Relaxed structures: Zn2TiO4

In Zn2TiO4, one Ti atom in 4 was replaced by V or Ga. All runs used one cell of 28 atoms, in which the atoms and the lattice relaxed.

Zn2TiO4 (P4322), relaxed in r2SCAN+D3(BJ):
{"group": "P4_322", "cell": {"a": 5.981, "c": 8.349}, "sites": [["O", "8d", 0.0239, 0.2644, 0.2502], ["O", "8d", 0.265, 0.4843, 0.0164], ["Ti", "4b", 0.2375, 0.5, 0.25], ["Zn", "4a", 0, 0.243, 0], ["Zn", "4c", 0.2533, 0.2533, 0.625]]}

V substituting for Ti in Zn2TiO4 (P4322), 1 in 4, spin-polarized, relaxed in r2SCAN:
28
Lattice="5.9907 0 0.0086 0 5.9948 0 0.012 0 8.3537" pbc="T T T"
O 4.384 0.162 0.025
Zn 0 1.448 0
V 2.995 1.44 0.004
O 1.599 2.898 0.128
Zn 4.468 4.484 1.046
O 2.934 1.595 1.924
Zn 1.479 0 2.077
O 0.164 1.577 2.089
Ti 1.429 2.995 2.074
O 0.154 4.405 2.071
O 2.901 4.409 2.229
Zn 4.486 1.516 3.135
O 1.594 3.085 4.036
Zn 0.006 4.536 4.177
Ti 3.001 4.563 4.181
O 1.591 5.847 4.181
O 4.412 5.847 4.182
O 4.408 3.085 4.327
Zn 1.517 1.516 5.228
O 3.101 4.409 6.133
Zn 4.524 0 6.286
O 5.839 1.577 6.273
Ti 4.573 2.995 6.288
O 5.849 4.405 6.292
O 3.069 1.595 6.438
Zn 1.535 4.484 7.316
O 4.403 2.898 8.234
O 1.618 0.162 8.337

V substituting for Ti in Zn2TiO4 (P4322), 1 in 4, spin-polarized, relaxed in PBEsol:
28
Lattice="5.9786 0 0.0104 0 5.9776 0 0.0144 0 8.3395" pbc="T T T"
O 4.366 0.169 0.024
V 2.989 1.441 0.005
Zn 0 1.458 0
O 1.615 2.901 0.122
Zn 4.467 4.479 1.053
O 2.931 1.592 1.929
O 0.161 1.573 2.073
Ti 1.442 2.979 2.069
O 0.159 4.391 2.065
Zn 1.48 5.977 2.081
O 2.903 4.391 2.227
Zn 4.481 1.508 3.128
O 1.597 3.068 4.028
Zn 0.007 4.509 4.17
Ti 2.997 4.544 4.175
O 1.587 5.829 4.177
O 4.406 5.829 4.173
O 4.397 3.068 4.322
Zn 1.512 1.508 5.222
O 3.09 4.391 6.123
O 5.832 1.573 6.276
Ti 4.551 2.979 6.281
O 5.834 4.391 6.285
Zn 4.513 5.977 6.269
O 3.062 1.592 6.42
Zn 1.526 4.479 7.297
O 4.378 2.901 8.228
O 1.627 0.169 8.326

V substituting for Ti in Zn2TiO4 (P4322), 1 in 4, spin-polarized, relaxed in r2SCAN+D3(BJ):
28
Lattice="5.9724 0 0.009 0 5.9764 0 0.0125 0 8.3224" pbc="T T T"
O 4.372 0.159 0.026
Zn 0 1.442 0
V 2.986 1.435 0.004
O 1.594 2.888 0.124
Zn 4.456 4.47 1.043
O 2.925 1.589 1.921
Zn 1.475 0 2.07
O 0.161 1.571 2.082
Ti 1.425 2.986 2.066
O 0.151 4.394 2.063
O 2.892 4.396 2.218
Zn 4.473 1.511 3.123
O 1.589 3.076 4.024
Zn 0.006 4.523 4.161
Ti 2.992 4.549 4.166
O 1.585 5.832 4.165
O 4.4 5.832 4.166
O 4.396 3.076 4.307
Zn 1.512 1.511 5.208
O 3.092 4.396 6.113
O 5.824 1.571 6.25
Zn 4.51 0 6.262
Ti 4.56 2.986 6.265
O 5.833 4.394 6.268
O 3.06 1.589 6.411
Zn 1.529 4.47 7.289
O 4.391 2.888 8.207
O 1.613 0.159 8.305

Ga substituting for Ti in Zn2TiO4 (P4322), 1 in 4, spin-polarized, relaxed in r2SCAN:
28
Lattice="5.9426 0 0.002 0 5.9463 0 0.0029 0 8.4858" pbc="T T T"
O 1.527 0.158 0.022
Zn 0 1.472 0
Ga 2.971 1.487 0.001
O 1.529 2.867 0.143
Zn 4.454 4.461 1.033
O 2.85 1.551 1.994
O 0.149 4.382 2.135
Zn 1.481 5.932 2.07
O 0.126 1.565 2.159
Ti 1.412 2.939 2.173
O 2.898 4.366 2.271
Zn 4.404 1.496 3.17
O 1.576 3.054 4.097
Zn 0.001 4.523 4.243
Ti 2.973 4.551 4.244
O 1.575 5.809 4.226
O 4.371 5.809 4.262
O 4.37 3.054 4.391
Zn 1.541 1.496 5.318
O 3.048 4.366 6.217
O 5.819 1.565 6.329
Ti 4.534 2.939 6.314
O 5.797 4.382 6.352
Zn 4.465 5.932 6.417
O 3.095 1.551 6.493
Zn 1.491 4.461 7.454
O 4.417 2.867 8.345
O 4.418 0.158 8.465

Ga substituting for Ti in Zn2TiO4 (P4322), 1 in 4, spin-polarized, relaxed in PBEsol:
28
Lattice="5.9343 0 -0.0029 0 5.9414 0 -0.0039 0 8.4714" pbc="T T T"
O 1.524 0.158 0.025
Zn 0 1.478 0
Ga 2.967 1.492 -0.001
O 1.528 2.873 0.146
Zn 4.444 4.459 1.028
O 2.843 1.552 1.996
O 0.145 4.379 2.131
Zn 1.478 5.927 2.068
O 0.12 1.567 2.16
Ti 1.406 2.938 2.174
O 2.895 4.355 2.266
Zn 4.395 1.489 3.163
O 1.575 3.047 4.092
Zn -0.002 4.514 4.236
Ti 2.965 4.543 4.234
O 1.568 5.802 4.216
O 4.362 5.802 4.252
O 4.355 3.047 4.377
Zn 1.536 1.489 5.306
O 3.036 4.355 6.202
O 5.81 1.567 6.309
Ti 4.525 2.938 6.295
O 5.786 4.379 6.338
Zn 4.452 5.927 6.4
O 3.088 1.552 6.472
Zn 1.486 4.459 7.44
O 4.402 2.873 8.323
O 4.406 0.158 8.444

Ga substituting for Ti in Zn2TiO4 (P4322), 1 in 4, spin-polarized, relaxed in r2SCAN+D3(BJ):
28
Lattice="5.9277 0 0.0025 0 5.9256 0 0.0037 0 8.4541" pbc="T T T"
O 1.52 0.155 0.024
Zn 0 1.468 0
Ga 2.964 1.479 0.001
O 1.522 2.858 0.14
Zn 4.443 4.445 1.03
O 2.844 1.545 1.987
O 0.145 4.368 2.129
Zn 1.476 5.912 2.066
O 0.123 1.558 2.151
Ti 1.407 2.93 2.163
O 2.891 4.352 2.259
Zn 4.392 1.489 3.158
O 1.572 3.043 4.084
Zn 0.002 4.506 4.227
Ti 2.966 4.534 4.228
O 1.57 5.792 4.208
O 4.361 5.792 4.249
O 4.359 3.043 4.372
Zn 1.539 1.489 5.298
O 3.04 4.352 6.198
O 5.808 1.558 6.305
Ti 4.524 2.93 6.293
O 5.786 4.368 6.327
Zn 4.456 5.912 6.391
O 3.088 1.545 6.469
Zn 1.488 4.445 7.427
O 4.409 2.858 8.316
O 4.411 0.155 8.433
